Crystal record: RhGe2 (Pnnm)

This crystal was modelled from PtGe2 (Pnnm) by replacing Pt by Rh.

How was it computed?
Structure relaxed by r2SCAN in our DFT code. Relaxed separately: PBEsol (our DFT code).

Computing times, on virtual CPUs of a shared Intel Xeon server
Method | k-points | One run
r2SCAN (our DFT code) | 7×6×13 | 73 s on 1 CPU
PBEsol (our DFT code) | 7×6×13 | 65 s on 1 CPU
r2SCAN+rVV10 (VASP) | 7×6×13 | not given
PBEsol+DMFT (w2dynamics) | 12×6×6 | not given
One run is the wall time to compute the 6-atom cell from scratch, at fixed geometry with those k-points, plus any analysis of its bands, orbitals and charges, which differs between methods. DMFT's k-points and times are for primitive cells, which can have fewer atoms, and one run covers its bands and all the iterations of its loop.

The plasma energy is the unscreened one, from the bands' slopes on the Fermi surface, which was sampled on a fine grid of its own, and not on the k-mesh. It is not the plasmon's energy, which is shifted by transitions between bands. Among metals that have been measured, Drude fits to optical data mostly come within 10% of such values for simple and noble metals. They are up to about 40% lower for transition metals and their compounds, and lower still for strongly correlated ones. The mean over directions is a root mean square. The resistivity is only the part that phonons cause in a perfect, ordered crystal, by the Boltzmann equation with harmonic phonons and no thermal expansion. In tests, half of 74 compounds measured 1.1 to 2 times r2SCAN's value, or 1.2 to 2.1 times PBEsol's, in part from their defects. A quarter measured more, carbides often several times as much, and a few about a third less than was computed. The mean over directions is the inverse of the mean conductivity, and is near a polycrystal's value.

Where are the atoms?
data_RhGe2
_symmetry_space_group_name_H-M 'Pnnm'
_symmetry_Int_Tables_number 58
_cell_length_a 5.927
_cell_length_b 5.965
_cell_length_c 2.869
_cell_angle_alpha 90
_cell_angle_beta 90
_cell_angle_gamma 90
loop_
_atom_site_label
_atom_site_fract_x
_atom_site_fract_y
_atom_site_fract_z
Ge1 0.179 0.382 0
Rh1 0 0 0

What does the calculation predict?
Method | Formation energy (eV/atom) | Volume per atom (Å³) | Resistivity from phonons at 300 K (mean over directions), in μΩ cm | Drude plasma energy (mean over directions), in eV
r2SCAN | −0.280 | 16.90 | 25.1 | 5.18
PBEsol | −0.349 | 16.63 | 24.4 | 5.12

It has no band gap in r2SCAN, and the states at the Fermi level are mainly Ge p and Rh d. The machine-learned potential MACE-MPA-0 has no result, as it relaxes the parent to another structure. Dynamical mean-field theory (PBEsol+DMFT in w2dynamics; U = 4.5 eV and J = 0.67 eV on Rh d) describes the paramagnet at 600 K. Such results depend on U and J. The paramagnet is a Fermi liquid. It has a mass enhancement of 1.0 and no large unscreened d moment.

What is known of its stability?
At 0 K, r2SCAN finds no imaginary vibration in a supercell of 96 atoms.